Relaxed structures: Ga2AlP3

The amount of S in Ga2AlP3 was varied, by putting it in place of one P atom (next to 1 Al and 3 Ga) in cells of 30 and 12 atoms. In each cell the atoms and the lattice relaxed.

Ga2AlP3 (Imm2), relaxed in r2SCAN (VASP):
{"group": "Imm2", "cell": {"a": 3.861, "b": 11.579, "c": 5.455}, "sites": [["Al", "2a", 0, 0, 0.9996], ["Ga", "4d", 0, 0.3331, 0], ["P", "2b", 0, 0.5, 0.2501], ["P", "4d", 0, 0.1667, 0.2501]]}

S substituting for P (next to 1 Al and 3 Ga) in Ga2AlP3 (Imm2), 6.67% S, relaxed in r2SCAN (VASP):
30
Lattice="5.7955 5.7988 2.7195 5.7962 -5.7986 2.7174 7.7237 -0.0015 -5.4282" pbc="T T T"
P 9.644 0.012 -4.076
Ga 9.642 -1.93 -2.72
Ga 13.515 -1.853 -2.654
Ga 9.656 1.93 -2.701
Ga 13.521 1.941 -2.707
Al 13.516 5.784 -2.701
P 11.573 -1.943 -1.354
P 11.591 1.93 -1.353
P 7.715 -1.927 -1.348
P 15.455 -1.945 -1.347
P 7.724 1.926 -1.349
P 15.447 1.928 -1.335
Ga 7.825 -3.875 -0.058
Ga 11.591 -3.869 0.007
Al 3.857 -0.007 0.014
Al 7.732 0.006 0.013
Al 11.598 -0.001 -0.002
Al 15.445 -0.005 0.013
Ga 7.729 3.846 0.012
Ga 11.598 3.864 -0.012
S 5.796 -3.876 1.365
P 9.666 -3.873 1.38
P 5.795 0.005 1.353
P 9.671 -0.014 1.361
P 13.514 -0.018 1.368
P 17.384 0.008 1.354
P 5.798 3.876 1.362
P 9.673 3.87 1.365
Ga 9.666 -1.939 2.726
Ga 9.569 1.927 2.662

S substituting for P (next to 1 Al and 3 Ga) in Ga2AlP3 (Imm2), 6.67% S, relaxed in PBEsol (VASP):
30
Lattice="5.7863 5.7869 2.7149 5.7871 -5.7876 2.7147 7.7109 -0.0007 -5.4196" pbc="T T T"
P 9.627 0.012 -4.062
Ga 9.624 -1.928 -2.714
Ga 9.64 1.926 -2.696
Al 13.495 5.775 -2.699
Ga 13.495 -1.854 -2.649
P 11.569 -5.778 -1.356
P 11.553 -1.947 -1.354
P 7.711 1.927 -1.352
P 11.573 1.929 -1.355
P 7.702 -1.927 -1.347
P 15.431 -1.947 -1.345
P 15.42 1.928 -1.336
Ga 7.806 -3.866 -0.05
Ga 11.57 -3.862 0.01
Al 3.851 -0.007 0.015
Al 7.722 0.008 0.014
Al 11.581 -0.003 -0.004
Al 15.418 -0.005 0.014
Ga 7.717 3.836 0.012
Ga 11.581 3.855 -0.013
S 5.786 -3.859 1.358
P 9.65 -3.861 1.378
P 5.787 0.005 1.357
P 9.659 -0.013 1.365
P 13.491 -0.019 1.375
P 5.789 3.863 1.356
P 9.659 3.86 1.356
Ga 9.65 -1.935 2.722
Ga 5.789 1.939 2.716
Ga 9.558 1.927 2.661

S substituting for P (next to 1 Al and 3 Ga) in Ga2AlP3 (Imm2), 16.7% S, relaxed in r2SCAN (VASP):
12
Lattice="3.8743 -0.0175 -5.4689 3.9011 0.0118 5.488 -1.9463 -5.7504 -2.7597" pbc="T T T"
Al 1.928 -5.764 -8.208
Ga 3.789 -3.857 -5.528
P 1.934 -3.85 -4.104
Ga 1.943 -1.929 -2.742
Ga 5.828 -1.87 -2.655
P 0.009 -1.895 -1.377
P 3.869 -1.929 -1.362
Ga 3.978 -3.851 -0.029
Al 3.893 -0.018 0.017
P 1.94 -0.008 1.338
S 1.955 -3.834 1.384
P 5.835 -0.004 1.365

S substituting for P (next to 1 Al and 3 Ga) in Ga2AlP3 (Imm2), 16.7% S, relaxed in PBEsol (VASP):
12
Lattice="3.87 -0.0147 -5.459 3.8948 0.0106 5.4766 -1.9443 -5.7359 -2.7519" pbc="T T T"
Al 1.924 -5.742 -8.191
Ga 3.79 -3.844 -5.511
P 1.932 -3.835 -4.095
Ga 1.94 -1.923 -2.735
Ga 5.82 -1.87 -2.651
P 0.011 -1.893 -1.377
P 3.862 -1.928 -1.365
Ga 3.97 -3.839 -0.026
Al 3.887 -0.019 0.017
P 1.938 -0.009 1.342
S 1.949 -3.817 1.368
P 5.824 -0.004 1.368
